Relaxed structures: Nb2CAs

Biaxial strain was applied to Nb2CAs in the (0001) plane. Positive strain is tensile. Indices refer to the conventional cell of the ordered crystal (P63/mmc). The atoms and the rest of the lattice relaxed, so that the only stress is the imposed one.

Nb2CAs (P63/mmc), -1.5% biaxial strain in the (0001) plane, relaxed in r2SCAN (VASP):
{"group": "P6_3/mmc", "cell": {"a": 3.294, "c": 12.031}, "sites": [["As", "2d", "1/3", "2/3", 0.75], ["C", "2a", 0, 0, 0], ["Nb", "4f", "1/3", "2/3", 0.0946]]}

Nb2CAs (P63/mmc), -1.5% biaxial strain in the (0001) plane, relaxed in PBEsol (VASP):
{"group": "P6_3/mmc", "cell": {"a": 3.251, "c": 12.087}, "sites": [["As", "2d", "1/3", "2/3", 0.75], ["C", "2a", 0, 0, 0], ["Nb", "4f", "1/3", "2/3", 0.0946]]}

Nb2CAs (P63/mmc), -0.75% biaxial strain in the (0001) plane, relaxed in r2SCAN (VASP):
{"group": "P6_3/mmc", "cell": {"a": 3.319, "c": 11.946}, "sites": [["As", "2d", "1/3", "2/3", 0.75], ["C", "2a", 0, 0, 0], ["Nb", "4f", "1/3", "2/3", 0.0944]]}

Nb2CAs (P63/mmc), -0.75% biaxial strain in the (0001) plane, relaxed in PBEsol (VASP):
{"group": "P6_3/mmc", "cell": {"a": 3.276, "c": 11.988}, "sites": [["As", "2d", "1/3", "2/3", 0.75], ["C", "2a", 0, 0, 0], ["Nb", "4f", "1/3", "2/3", 0.0945]]}

Nb2CAs (P63/mmc), +0.75% biaxial strain in the (0001) plane, relaxed in r2SCAN (VASP):
{"group": "P6_3/mmc", "cell": {"a": 3.369, "c": 11.798}, "sites": [["As", "2d", "1/3", "2/3", 0.75], ["C", "2a", 0, 0, 0], ["Nb", "4f", "1/3", "2/3", 0.0941]]}

Nb2CAs (P63/mmc), +0.75% biaxial strain in the (0001) plane, relaxed in PBEsol (VASP):
{"group": "P6_3/mmc", "cell": {"a": 3.326, "c": 11.811}, "sites": [["As", "2d", "1/3", "2/3", 0.75], ["C", "2a", 0, 0, 0], ["Nb", "4f", "1/3", "2/3", 0.0942]]}

Nb2CAs (P63/mmc), +1.5% biaxial strain in the (0001) plane, relaxed in r2SCAN (VASP):
{"group": "P6_3/mmc", "cell": {"a": 3.394, "c": 11.731}, "sites": [["As", "2d", "1/3", "2/3", 0.75], ["C", "2a", 0, 0, 0], ["Nb", "4f", "1/3", "2/3", 0.094]]}

Nb2CAs (P63/mmc), +1.5% biaxial strain in the (0001) plane, relaxed in PBEsol (VASP):
{"group": "P6_3/mmc", "cell": {"a": 3.351, "c": 11.736}, "sites": [["As", "2d", "1/3", "2/3", 0.75], ["C", "2a", 0, 0, 0], ["Nb", "4f", "1/3", "2/3", 0.094]]}

Nb2CAs (P63/mmc), +1.5% biaxial strain in the (0001) plane, other dimensions held, relaxed in r2SCAN (VASP):
{"group": "P6_3/mmc", "cell": {"a": 3.394, "c": 11.869}, "sites": [["As", "2d", "1/3", "2/3", 0.75], ["C", "2a", 0, 0, 0], ["Nb", "4f", "1/3", "2/3", 0.0936]]}

Nb2CAs (P63/mmc), +1.5% biaxial strain in the (0001) plane, other dimensions held, relaxed in PBEsol (VASP):
{"group": "P6_3/mmc", "cell": {"a": 3.351, "c": 11.894}, "sites": [["As", "2d", "1/3", "2/3", 0.75], ["C", "2a", 0, 0, 0], ["Nb", "4f", "1/3", "2/3", 0.0937]]}
